Hexagonal HfMn6SiP3 from first principles

The starting structure is that of ScRh6P4 (P-6), with Rh replaced by Mn, the P on one of its sites replaced by Si, and Sc replaced by Hf.

VASP relaxed the atoms and the lattice in PBE, with PBE PAW potentials (Si, P, Mn_pv, Hf_pv), a 520 eV cutoff, Gaussian smearing of 0.1 eV and 5×5×8 k-points along the computed cell's own vectors. The spins are collinear and spin–orbit coupling is left out, so no moment has an orbital part. An atom's moment is the part within a sphere round it, so the atoms' moments needn't add up to the cell's. In a test, such moments on V to Ni lay typically 0.2 to 0.4 μB from measured ordered moments. In a test, a search of spin orders like the one below ended with antiparallel spins for three in four known antiferromagnets, and with parallel ones for seven in eight ferromagnets.

Computing times, on virtual CPUs of a shared Intel Xeon server
Method | k-points | Work | Runs | Total CPU time
PBE (VASP) | 5×5×8 | 1 cell of 11 atoms, relaxed | 7 | 17 h
A total includes any relaxation, mostly from another method's geometry, and further runs for band edges, spin states, other properties or references, whose cells and meshes can differ.

The PBE formation energy is against the pure elements, each relaxed by the same method, and has no fitted corrections. In a test on known compounds, such values lay typically 0.05 eV per atom from measured enthalpies, and over 0.18 in one case of ten. It doesn't show whether the crystal is stable against other compounds.

The crystal is hexagonal (P-6m2). Its 11-atom cell in extended XYZ format, in Å:
11
Lattice="6.8572 0 0 -3.4286 5.9385 0 0 0 3.3477" pbc="T T T"
Si 3.429 1.98 0
P 0 2.176 1.674
P -1.544 4.851 1.674
P 1.544 4.851 1.674
Mn 0 5.494 0
Mn 1.329 3.191 0
Mn -1.329 3.191 0
Mn 3.429 3.588 1.674
Mn 4.822 1.175 1.674
Mn 2.035 1.175 1.674
Hf 0 0 0

Spin moments in μB, in the same order of atoms:
PBE: −0.06 −0.07 −0.07 −0.07 2.04 2.04 2.04 0.70 0.70 0.70 −0.12

Property | Method and value
Net spin moment of the 11-atom cell | PBE gives 7.83 μB
Formation energy | PBE gives −0.628 eV/atom
Volume | PBE gives 12.39 Å³ per atom

In PBE the state given has parallel spins, and no gap or one of under 0.1 eV. Its spins started with sizes of 4 μB on Mn. The crystal was first relaxed from a start with parallel spins, and two other patterns of signs were then tried at that geometry. The first state is the one given. The nearest other had antiparallel spins that cancel, and lay 9 meV per atom of Mn above it. So small a difference leaves the true order open. The relaxation kept the symmetry of the atoms and their starting spins. Any distortions of under 0.02 Å were then averaged out. The crystal started in the space group P-6 and ended in P-6m2.